Crystal record: Al3Se2S (Immm)

Al3Se2S was built from Sc3Se2S (Immm) by replacing Sc by Al.

Structure relaxed by r2SCAN in the program VASP. Relaxed separately: the machine-learned potential PET-MAD-S 1.6.

Computing times, on virtual CPUs of a shared Intel Xeon server
Method | k-points | One run
r2SCAN (VASP) | 11×11×11 | 3.8 min on 2 CPUs
PET-MAD-S 1.6 | n/a | under 1 s on 1 CPU
One run is the wall time to compute the 6-atom cell from scratch, at fixed geometry with those k-points, plus any analysis of its bands, orbitals and charges, which differs between methods.

The formation energy's elemental references include the S8 molecule. The density of states is a broadened average over interpolated bands, and can be 20% or more from the value at the Fermi level itself.

data_Al3Se2S
_symmetry_space_group_name_H-M 'Immm'
_symmetry_Int_Tables_number 71
_cell_length_a 3.789
_cell_length_b 5.357
_cell_length_c 11.326
_cell_angle_alpha 90
_cell_angle_beta 90
_cell_angle_gamma 90
loop_
_atom_site_label
_atom_site_fract_x
_atom_site_fract_y
_atom_site_fract_z
S1 0 0.5 0
Al1 0 0 0
Al2 0 0 0.3428
Se1 0.5 0 0.1633

Property | r2SCAN | PET-MAD-S 1.6
Formation energy (eV/atom) | −0.463 | −0.553
Volume per atom (Å³) | 19.16 | 18.72
Bulk modulus (GPa) | n/a | 66
Density of states at E_F (states/eV per atom) | 0.39 | n/a

It has no band gap in r2SCAN, and the states at the Fermi level are mainly Al s and Se p.

At 0 K, PET-MAD-S 1.6 finds it unstable, with imaginary vibration at the zone centre (down to 43i cm⁻¹).